Monoclinic Cd12Se9Te2S from first principles

This crystal was built from Cd4Se3Te (Cm; itself made from CdSe by substitution) by replacing 33.3% of the Te by S in an ordered pattern.

Structure relaxed by PBE in the program VASP. Also run on that structure: the hybrid HSE06@PBE (GPAW). Relaxed separately: the machine-learned potential PET-OMat-S.

Computing times, on virtual CPUs of a shared server
Method | k-points | One run
PBE (VASP) | 3×2×2 | not given
SCAN (GPAW) | 3×2×2 | 36 min on 8 CPUs
HSE06@PBE (GPAW) | 2×1×1 | 99 s on 6 CPUs
PET-OMat-S | n/a | under 1 s on 1 CPU
One run is the wall time to compute the 24-atom cell from scratch, at fixed geometry with those k-points, plus any analysis of its bands, orbitals and charges, which differs between methods.

Spin-orbit coupling is left out of the properties listed below, though the crystal holds Te. The formation energy's elemental references include the S8 molecule.

Monoclinic, Cm (No. 8), with a = 16.334 Å, b = 13.258 Å, c = 7.647 Å, β = 117.9°
Se 4b (0.4375, 0.1633, 0.270), 2a (0.9386, 0, 0.275), 2a (0.1963, 0, 0.860), 4b (0.1866, 0.3356, 0.856), 4b (0.1893, 0.1650, 0.358), 2a (0.6804, 0, 0.342)
Cd 4b (0.2498, 0.1689, 0.084), 2a (0.7519, 0, 0.087), 2a (0.4934, 0, 0.144), 4b (0.0031, 0.1673, 0.185), 2a (0.2576, 0, 0.588), 4b (0.2408, 0.3357, 0.574), 4b (0.5000, 0.1542, 0.664), 2a (0.0109, 0, 0.669)
S 2a (0.4371, 0, 0.767)
Te 4b (0.4374, 0.3305, 0.771)

At 0 K, PET-OMat-S finds no imaginary vibration in a supercell of 48 atoms.

Property | PBE | HSE06@PBE | PET-OMat-S
Band gap (eV) | 0.51 | 1.29 | n/a
Formation energy (eV/atom) | −0.586 | n/a | −0.592
Volume per atom (Å³) | 30.49 | n/a | 30.57
Bulk modulus (GPa) | n/a | n/a | 43

In PBE the gap is direct in this ordered cell; the valence edge is mainly Se p and Te p; the conduction edge is mainly Cd s.